Crystal record: Ag2InGa2Sn3 (C222)

This crystal was derived from Ag2In3Sn3 (C222; itself made from In by substitution) by replacing 66.7% of the In by Ga in an ordered pattern.

Method
The geometry is from r2SCAN (our DFT code, 500 eV cutoff) under symmetry constraints. Values from the hybrid HSE06 (our DFT code) and PBEsol (our DFT code) follow a separate relaxation.

Computing times, on virtual CPUs of a shared AMD EPYC server
Method | k-points | One run
r2SCAN (our DFT code) | 8×8×6 | 3 min on 1 CPU
r2SCAN (VASP) | 8×8×6 | not given
PBEsol (our DFT code) | 8×8×6 | 94 s on 1 CPU
r2SCAN+SOC (our DFT code) | 8×8×6 | 2.4 min on 4 CPUs
HSE06 (our DFT code) | 7×7×5 | 77 s on 8 CPUs
HSEsol (our DFT code) | 7×7×5 | 78 s on 8 CPUs
One run is the wall time to compute the 8-atom cell from scratch, at fixed geometry with those k-points, plus any analysis of its bands, orbitals and charges, which differs between methods.

A machine-learned potential finds that this structure, once disturbed, distorts and gains at least 28 meV per atom. HSE06 tends to make a metal's bands too wide and its moments too large, so a GGA is often nearer to measurement. The density of states is a broadened average over interpolated bands, and can be 20% or more from the value at the Fermi level itself.

Properties
Property | r2SCAN | HSE06 | PBEsol
Formation energy (eV/atom) | 0.180 | 0.115 | 0.054
Volume per atom (Å³) | 22.22 | 22.53 | 21.54
Density of states within 0.4 eV of E_F (states/eV per atom) | 0.37 | 0.35 | 0.39

It has no band gap in r2SCAN. It has none in HSE06 or HSEsol either. TM in the program VASP has no result, as its relaxation didn't settle in 14 steps.

Stability
At 0 K, the machine-learned potential SevenNet-l3i5 finds it unstable, with imaginary vibration at the zone centre (down to 33i cm⁻¹). In r2SCAN it is unstable against its elements.

Structure
data_Ag2InGa2Sn3
_symmetry_space_group_name_H-M 'C222'
_symmetry_Int_Tables_number 21
_cell_length_a 6.376
_cell_length_b 8.491
_cell_length_c 6.567
_cell_angle_alpha 90
_cell_angle_beta 90
_cell_angle_gamma 90
loop_
_atom_site_label
_atom_site_fract_x
_atom_site_fract_y
_atom_site_fract_z
Ag1 0.25 0.25 0.2651
In1 0 0 0.5
Ga1 0.25 0.75 0.2406
Sn1 0 0 0
Sn2 0 0.5 0
Sn3 0 0.5 0.5